Relaxed structures: WO3

In WO3 at 8 GPa, every O atom was replaced by S or Se. Each began in the structure of WO3, and the atoms and the lattice relaxed at 8 GPa within its symmetry.

WO3 (P6/mmm), at 8 GPa, relaxed in PBEsol (VASP):
{"group": "P6/mmm", "cell": {"a": 7.297, "c": 3.767}, "sites": [["O", "3g", 0, 0.5, 0.5], ["O", "6l", 0.2119, 0.4239, 0], ["W", "3f", 0, 0.5, 0]]}

WO3 (P6/mmm), at 8 GPa, relaxed in SCAN (VASP):
{"group": "P6/mmm", "cell": {"a": 7.283, "c": 3.76}, "sites": [["O", "3g", 0, 0.5, 0.5], ["O", "6l", 0.2118, 0.4237, 0], ["W", "3f", 0, 0.5, 0]]}

WO3 (P6/mmm), at 8 GPa, relaxed in PBE (CP2K):
{"group": "P6/mmm", "cell": {"a": 7.292, "c": 3.765}, "sites": [["O", "3g", 0, 0.5, 0.5], ["O", "6l", 0.2119, 0.4239, 0], ["W", "3f", 0, 0.5, 0]]}

WS3 (P6/mmm), at 8 GPa, relaxed in r2SCAN (VASP):
{"group": "P6/mmm", "cell": {"a": 8.776, "c": 4.542}, "sites": [["S", "3g", 0, 0.5, 0.5], ["S", "6l", 0.206, 0.4119, 0], ["W", "3f", 0, 0.5, 0]]}

WS3 (P6/mmm), at 8 GPa, relaxed in PBEsol (VASP):
{"group": "P6/mmm", "cell": {"a": 8.735, "c": 4.522}, "sites": [["S", "3g", 0, 0.5, 0.5], ["S", "6l", 0.2064, 0.4127, 0], ["W", "3f", 0, 0.5, 0]]}

WS3 (P6/mmm), at 8 GPa, relaxed in PBE (CP2K):
{"group": "P6/mmm", "cell": {"a": 8.795, "c": 4.551}, "sites": [["S", "3g", 0, 0.5, 0.5], ["S", "6l", 0.2062, 0.4125, 0], ["W", "3f", 0, 0.5, 0]]}

WSe3 (P6/mmm), at 8 GPa, relaxed in r2SCAN (VASP):
{"group": "P6/mmm", "cell": {"a": 9.185, "c": 4.758}, "sites": [["Se", "3g", 0, 0.5, 0.5], ["Se", "6l", 0.203, 0.406, 0], ["W", "3f", 0, 0.5, 0]]}

WSe3 (P6/mmm), at 8 GPa, relaxed in PBEsol (VASP):
{"group": "P6/mmm", "cell": {"a": 9.137, "c": 4.734}, "sites": [["Se", "3g", 0, 0.5, 0.5], ["Se", "6l", 0.2026, 0.4051, 0], ["W", "3f", 0, 0.5, 0]]}

WSe3 (P6/mmm), at 8 GPa, relaxed in SCAN (VASP):
{"group": "P6/mmm", "cell": {"a": 9.152, "c": 4.74}, "sites": [["Se", "3g", 0, 0.5, 0.5], ["Se", "6l", 0.2027, 0.4054, 0], ["W", "3f", 0, 0.5, 0]]}

WSe3 (P6/mmm), at 8 GPa, relaxed in PBE (CP2K):
{"group": "P6/mmm", "cell": {"a": 9.216, "c": 4.774}, "sites": [["Se", "3g", 0, 0.5, 0.5], ["Se", "6l", 0.2014, 0.4027, 0], ["W", "3f", 0, 0.5, 0]]}
